Computed properties of HfZrAsP (R3m)

The starting structure is a calculated one from the Alexandria database (agm005201098).

How was it computed?
We optimised the atoms and lattice with plane-wave r2SCAN in VASP, keeping the symmetry. We then ran the hybrid HSE06 (VASP) on the result. For comparison we relaxed it with PBEsol (VASP) and the machine-learned potential PET-OMat-S.

Computing times, on virtual CPUs of a shared Intel Xeon server
Method | k-points | One run
r2SCAN (VASP) | 11×11×11 | not given
r2SCAN (GPAW) | 11×11×11 | 4.6 min on 8 CPUs
PBEsol (VASP) | 11×11×11 | not given
r2SCAN+rVV10 (VASP) | 11×11×11 | not given
HSE06 (VASP) | 10×10×10 | not given
PET-OMat-S | n/a | under 1 s on 1 CPU
One run is the wall time to compute the 4-atom cell from scratch, at fixed geometry with those k-points, plus any analysis of its bands, orbitals and charges, which differs between methods. HSE06 (VASP) takes its exact exchange from every second k-point along each axis.

The formation energy's elemental references include orthorhombic P. The Fermi velocity is from interpolated bands, which at times puts it 10 to 20% too low. HSE06 tends to make a metal's bands too wide and its moments too large, so a GGA is often nearer to measurement. The density of states is a broadened average over interpolated bands, and can be 20% or more from the value at the Fermi level itself.

Where are the atoms?
The crystal is trigonal (R3m). Its primitive cell in extended XYZ format, in Å:
4
Lattice="3.701 0 0 1.8505 3.2052 0 0 -2.1368 6.4312" pbc="T T T"
P 3.701 2.137 1.398
As 1.851 -1.068 4.705
Zr 1.851 1.068 2.893
Hf 1.851 1.068 6.425

What does the calculation predict?
Property | Method and value
Formation energy (eV/atom) | r2SCAN gives −1.398, PBEsol gives −1.314, PET-OMat-S gives −1.222
Volume per atom (Å³) | r2SCAN gives 19.07, PBEsol gives 18.60, PET-OMat-S gives 19.18
Bulk modulus (GPa) | PET-OMat-S gives 130
Density of states at E_F (states/eV per atom) | r2SCAN gives 0.14, HSE06 gives 0.08, PBEsol gives 0.15
Highest phonon at Γ (cm⁻¹) | PBEsol gives 389, PET-OMat-S gives 372
Mean Fermi velocity (10⁵ m/s) | PBEsol gives 3.6

It has no band gap in r2SCAN, and the states at the Fermi level are mainly Zr d and Hf d. It has none in HSE06 either.

What is known of its stability?
At 0 K, PBEsol finds no imaginary vibration at the zone centre.